VZrS4 (P2/m)

This crystal was derived from VSnS4 (P2/m; itself made from SnS2 by substitution) by replacing Sn by Zr.

PBE+D3(BJ): plane-wave DFT, gave the structure

Computing times, on virtual CPUs of a shared Intel Xeon (Granite Rapids) server
Method | k-points | One run
PBE+D3(BJ) | 7×11×6 | 1.9 min on 2 CPUs
HSEsol | 4×6×3 | 10 min on 2 CPUs
One run is the wall time to compute the 6-atom cell from scratch, at fixed geometry with those k-points, plus any analysis of its bands, orbitals and charges, which differs between methods.

The density of states is a broadened average over interpolated bands, and can be 20% or more from the value at the Fermi level itself. The formation energy's elemental references include the S8 molecule. Bulk VZrS4 was computed with parallel spins. At its relaxed geometry under PBE+D3(BJ), the lower of two antiparallel starts ends within 15 meV per magnetic atom, so the true order is left open.

Monoclinic, P2/m (No. 10), with a = 5.559 Å, b = 3.420 Å, c = 5.942 Å, β = 90.3°
S 2m (0.269, 0, 0.316), 2n (0.744, 1/2, 0.147)
V 1a (0, 0, 0)
Zr 1f (0, 1/2, 1/2)

Property | PBE+D3(BJ)
Formation energy (eV/atom) | −1.251
Spin moment per atom (μB) | 0.17
Volume per atom (Å³) | 18.83
Density of states at E_F (states/eV per atom) | 0.51

It has no band gap in PBE+D3(BJ), and the states at the Fermi level are mainly V d and S p.